Relaxed structures: Ba2TiSnO6

In Ba2TiSnO6, every Ti atom was replaced by Zr or Pb. Each began in the structure of Ba2TiSnO6, and the atoms and the lattice relaxed within its symmetry.

Ba2PbSnO6 (Fm-3m), unstable to distortion according to a learned potential, relaxed in WC (SIESTA):
{"group": "Fm-3m", "cell": {"a": 8.483}, "sites": [["Ba", "8c", 0.25, 0.25, 0.25], ["O", "24e", 0, 0, 0.2557], ["Pb", "4a", 0, 0, 0], ["Sn", "4b", 0, 0, 0.5]]}

Ba2ZrSnO6 (Fm-3m), held on the lattice of Ba2TiSnO6, relaxed in PBEsol (VASP):
{"group": "Fm-3m", "cell": {"a": 8.094}, "sites": [["Ba", "8c", 0.25, 0.25, 0.25], ["O", "24e", 0, 0, 0.249], ["Sn", "4a", 0, 0, 0], ["Zr", "4b", 0, 0, 0.5]]}

Ba2ZrSnO6 (Fm-3m), held on the lattice of Ba2TiSnO6, relaxed in WC (SIESTA):
{"group": "Fm-3m", "cell": {"a": 8.135}, "sites": [["Ba", "8c", 0.25, 0.25, 0.25], ["O", "24e", 0, 0, 0.2502], ["Sn", "4b", 0, 0, 0.5], ["Zr", "4a", 0, 0, 0]]}
